Relaxed structures: Ta3Nb2N5

One point defect at a time was put into Ta3Nb2N5: N vacancy (next to 3 Nb and 3 Ta); Ta-on-Nb antisite. The perfect cell has 40 atoms. Its lattice was held, and the atoms relaxed.

Ta3Nb2N5 (P-6m2), relaxed in r2SCAN+SOC:
{"group": "P-6m2", "cell": {"a": 2.942, "c": 14.406}, "sites": [["N", "1d", "1/3", "2/3", 0.5], ["N", "2h", "1/3", "2/3", 0.0999], ["N", "2h", "1/3", "2/3", 0.299], ["Nb", "2g", 0, 0, 0.4], ["Ta", "1a", 0, 0, 0], ["Ta", "2g", 0, 0, 0.2]]}

A neutral N vacancy (next to 3 Nb and 3 Ta) in Ta3Nb2N5 (P-6m2), 40-atom cell, relaxed in r2SCAN:
{"group": "P3m1", "cell": {"a": 5.885, "c": 14.41}, "sites": [["N", "1a", 0, 0, 0.1004], ["N", "1a", 0, 0, 0.2984], ["N", "1a", 0, 0, 0.4986], ["N", "1a", 0, 0, 0.902], ["N", "3d", 0.0001, 0.5, 0.0999], ["N", "3d", 0.0001, 0.5001, 0.2988], ["N", "3d", 0.0004, 0.5002, 0.4997], ["N", "3d", 0.0005, 0.5002, 0.9004], ["N", "3d", 0.0013, 0.5006, 0.7011], ["Nb", "1c", "2/3", "1/3", 0.3994], ["Nb", "1c", "2/3", "1/3", 0.6002], ["Nb", "3d", 0.1663, 0.3326, 0.5983], ["Nb", "3d", 0.1664, 0.3328, 0.3997], ["Ta", "1c", "2/3", "1/3", 0.0008], ["Ta", "1c", "2/3", "1/3", 0.2001], ["Ta", "1c", "2/3", "1/3", 0.7996], ["Ta", "3d", 0.1663, 0.3325, 0.8015], ["Ta", "3d", 0.1663, 0.3327, 0.0004], ["Ta", "3d", 0.1667, 0.3334, 0.2002]]}

A neutral N vacancy (next to 3 Nb and 3 Ta) in Ta3Nb2N5 (P-6m2), 40-atom cell, relaxed in PBEsol:
{"group": "P3m1", "cell": {"a": 5.857, "c": 14.33}, "sites": [["N", "1a", 0, 0, 0.1004], ["N", "1a", 0, 0, 0.2989], ["N", "1a", 0, 0, 0.4994], ["N", "1a", 0, 0, 0.9012], ["N", "3d", 0.0001, 0.5001, 0.1], ["N", "3d", 0.0002, 0.5001, 0.2993], ["N", "3d", 0.0004, 0.5002, 0.4997], ["N", "3d", 0.0005, 0.5003, 0.9003], ["N", "3d", 0.0009, 0.5004, 0.7007], ["Nb", "1c", "2/3", "1/3", 0.3996], ["Nb", "1c", "2/3", "1/3", 0.6], ["Nb", "3d", 0.1664, 0.3328, 0.3999], ["Nb", "3d", 0.1665, 0.3331, 0.5984], ["Ta", "1c", "2/3", "1/3", 0.0007], ["Ta", "1c", "2/3", "1/3", 0.2003], ["Ta", "1c", "2/3", "1/3", 0.7994], ["Ta", "3d", 0.1664, 0.3327, 0.801], ["Ta", "3d", 0.1664, 0.3327, 0.0003], ["Ta", "3d", 0.1667, 0.3334, 0.2003]]}

A neutral N vacancy (next to 3 Nb and 3 Ta) in Ta3Nb2N5 (P-6m2), 40-atom cell, relaxed in r2SCAN+SOC:
{"group": "P3m1", "cell": {"a": 5.884, "c": 14.406}, "sites": [["N", "1a", 0, 0, 0.1004], ["N", "1a", 0, 0, 0.2984], ["N", "1a", 0, 0, 0.4988], ["N", "1a", 0, 0, 0.9019], ["N", "3d", 0.0001, 0.5, 0.0999], ["N", "3d", 0.0001, 0.5001, 0.2988], ["N", "3d", 0.0003, 0.5002, 0.4996], ["N", "3d", 0.0004, 0.5002, 0.9004], ["N", "3d", 0.0013, 0.5006, 0.7012], ["Nb", "1c", "2/3", "1/3", 0.3994], ["Nb", "1c", "2/3", "1/3", 0.6002], ["Nb", "3d", 0.1664, 0.3328, 0.3997], ["Nb", "3d", 0.1664, 0.3329, 0.5984], ["Ta", "1c", "2/3", "1/3", 0.0007], ["Ta", "1c", "2/3", "1/3", 0.2001], ["Ta", "1c", "2/3", "1/3", 0.7996], ["Ta", "3d", 0.1663, 0.3327, 0.0004], ["Ta", "3d", 0.1664, 0.3328, 0.8014], ["Ta", "3d", 0.1667, 0.3334, 0.2001]]}

A neutral Ta-on-Nb antisite in Ta3Nb2N5 (P-6m2), 40-atom cell, relaxed in r2SCAN:
{"group": "P3m1", "cell": {"a": 5.885, "c": 14.41}, "sites": [["N", "1b", "1/3", "2/3", 0.1], ["N", "1b", "1/3", "2/3", 0.2989], ["N", "1b", "1/3", "2/3", 0.5001], ["N", "1b", "1/3", "2/3", 0.7009], ["N", "1b", "1/3", "2/3", 0.9001], ["N", "3d", 0.3308, 0.1654, 0.4996], ["N", "3d", 0.3309, 0.1655, 0.2994], ["N", "3d", 0.3334, 0.1667, 0.701], ["N", "3d", 0.3334, 0.1667, 0.0999], ["N", "3d", 0.3334, 0.1667, 0.9001], ["Nb", "1a", 0, 0, 0.6002], ["Nb", "3d", 0.0001, 0.5, 0.5998], ["Nb", "3d", 0.0009, 0.5005, 0.4001], ["Ta", "1a", 0, 0, 0.1998], ["Ta", "1a", 0, 0, 0.4001], ["Ta", "1a", 0, 0, 0.8], ["Ta", "1a", 0, 0, 0.9999], ["Ta", "3d", 0, 0.5, 0.2002], ["Ta", "3d", 0.5, 0, 0], ["Ta", "3d", 0.5, 0, 0.7999]]}

A neutral Ta-on-Nb antisite in Ta3Nb2N5 (P-6m2), 40-atom cell, relaxed in PBEsol:
{"group": "P3m1", "cell": {"a": 5.857, "c": 14.33}, "sites": [["N", "1c", "2/3", "1/3", 0.1001], ["N", "1c", "2/3", "1/3", 0.2993], ["N", "1c", "2/3", "1/3", 0.5001], ["N", "1c", "2/3", "1/3", 0.7005], ["N", "1c", "2/3", "1/3", 0.9], ["N", "3d", 0.1666, 0.3332, 0.9], ["N", "3d", 0.1666, 0.3333, 0.1], ["N", "3d", 0.1666, 0.3333, 0.7006], ["N", "3d", 0.1677, 0.3354, 0.2997], ["N", "3d", 0.1678, 0.3355, 0.4997], ["Nb", "1b", "1/3", "2/3", 0.6001], ["Nb", "3d", 0.3334, 0.1667, 0.5997], ["Nb", "3d", 0.3342, 0.1671, 0.4002], ["Ta", "1b", "1/3", "2/3", 0.1999], ["Ta", "1b", "1/3", "2/3", 0.4002], ["Ta", "1b", "1/3", "2/3", 0.7998], ["Ta", "1b", "1/3", "2/3", 0.9999], ["Ta", "3d", 0.3333, 0.1667, 0.2003], ["Ta", "3d", 0.3333, 0.1667, 0.7997], ["Ta", "3d", 0.3333, 0.1667, 0]]}

A neutral Ta-on-Nb antisite in Ta3Nb2N5 (P-6m2), 40-atom cell, relaxed in r2SCAN+SOC:
{"group": "P3m1", "cell": {"a": 5.884, "c": 14.406}, "sites": [["N", "1c", "2/3", "1/3", 0.1], ["N", "1c", "2/3", "1/3", 0.2989], ["N", "1c", "2/3", "1/3", 0.5001], ["N", "1c", "2/3", "1/3", 0.7009], ["N", "1c", "2/3", "1/3", 0.9001], ["N", "3d", 0.1666, 0.3332, 0.9001], ["N", "3d", 0.1666, 0.3333, 0.0999], ["N", "3d", 0.1666, 0.3333, 0.701], ["N", "3d", 0.1679, 0.3357, 0.2994], ["N", "3d", 0.168, 0.3359, 0.4996], ["Nb", "1b", "1/3", "2/3", 0.6003], ["Nb", "3d", 0.3334, 0.1667, 0.5999], ["Nb", "3d", 0.3342, 0.1671, 0.4], ["Ta", "1b", "1/3", "2/3", 0.1997], ["Ta", "1b", "1/3", "2/3", 0.4], ["Ta", "1b", "1/3", "2/3", 0.8], ["Ta", "1b", "1/3", "2/3", 0.9999], ["Ta", "3d", 0.3333, 0.1667, 0.7999], ["Ta", "3d", 0.3333, 0.1667, 0], ["Ta", "3d", 0.3334, 0.1667, 0.2001]]}
